Hexagonal WRu2Co from first principles

This crystal was built from MoRu2Co (P-6m2; itself made from Ru by substitution) by replacing Mo by W.

Method
VASP relaxed the cell in PBE, with PBE PAW potentials (Co, Ru_pv, W_sv), a 450 eV cutoff, Gaussian smearing of 0.1 eV. That geometry also served for r2SCAN (Quantum ESPRESSO). A copy was also relaxed with the machine-learned potential MACE-MPA-0.

Computing times, on virtual CPUs of a shared server
Method | k-points | One run
PBE (VASP) | 15×15×4 | not given
r2SCAN (Quantum ESPRESSO) | 15×15×4 | 7.8 min on 8 CPUs
MACE-MPA-0 | n/a | under 1 s on 1 CPU
One run is the wall time to compute the 4-atom cell from scratch, at fixed geometry with those k-points, plus any analysis of its bands, orbitals and charges, which differs between methods.

The density of states is a broadened average over interpolated bands, and can be 20% or more from the value at the Fermi level itself. Bulk WRu2Co (WRu2Co) was computed with parallel spins. At its relaxed geometry under PBE, one antiparallel start ends about 75 meV per magnetic atom higher, and no other order was tried. The k-mesh alone can make changes of about 3% in the density of states, so its trend here is hardly resolved.

Structure
The crystal is hexagonal (P-6m2). Its primitive cell in JSON:
{"lattice_angstrom": [[2.7403, 0.0, 0.0], [-1.3701, 2.3732, 0.0], [0.0, 0.0, 8.5055]], "species": ["Co", "W", "Ru", "Ru"], "fractional": [[0.0, 0.0, 0.0], [0.0, 0.0, 0.5], [0.3333, 0.6667, 0.2383], [0.3333, 0.6667, 0.7617]]}

Properties
Property | PBE | MACE-MPA-0 | r2SCAN
Formation energy (eV/atom) | 0.155 | 0.124 | n/a
Spin moment per atom (μB) | 0.38 | n/a | 0.60
Volume per atom (Å³) | 13.83 | 13.77 | n/a
Bulk modulus (GPa) | n/a | 300 | n/a
Density of states within 0.4 eV of E_F (states/eV per atom) | 1.16 | n/a | 1.00

It has no band gap in PBE, and the states at the Fermi level are mainly Ru d and Co d.

Stability
At 0 K, MACE-MPA-0 finds no imaginary vibration in a supercell of 64 atoms. In PBE it is unstable against its elements.